Hexagonal DyZnAl from first principles

DyZnAl was modelled from NdCuAl (P-62m) by replacing Cu by Zn, then replacing Nd by Dy.

Structure relaxed by PBEsol in the program VASP. Relaxed separately: the machine-learned potential SevenNet-l3i5.

Computing times, on virtual CPUs of a shared Intel Xeon server
Method | k-points | One run
PBEsol (VASP) | 6×6×8 | 9.9 min on 16 CPUs
SevenNet-l3i5 | n/a | under 1 s on 1 CPU
One run is the wall time to compute the 9-atom cell from scratch, at fixed geometry with those k-points, plus any analysis of its bands, orbitals and charges, which differs between methods.

PBEsol: Without U the 4f levels lie too near the Fermi level. The density of states is a broadened average over interpolated bands, and can be 20% or more from the value at the Fermi level itself. The spins were started parallel, and another order may lie lower.

The crystal is hexagonal (P-62m). Its primitive cell in POSCAR format:
DyZnAl
1.0
6.9979 0 0
-3.4989 6.0604 0
0 0 4.1811
Al Zn Dy
3 3 3
Direct
0.7598 0 0.5
0.2402 0.2402 0.5
0 0.7598 0.5
0 0 0
0.3333 0.6667 0.5
0.6667 0.3333 0.5
0.4187 0 0
0.5813 0.5813 0
0 0.4187 0

At 0 K, SevenNet-l3i5 finds no imaginary vibration in a supercell of 18 atoms.

Property | PBEsol | SevenNet-l3i5
Formation energy (eV/atom) | −0.435 | −0.466
Spin moment per atom (μB) | 1.61 | n/a
Volume per atom (Å³) | 19.70 | 20.31
Bulk modulus (GPa) | n/a | 70
Density of states at E_F (states/eV per atom) | 2.66 | n/a

It has no band gap in PBEsol, and the states at the Fermi level are mainly Dy f.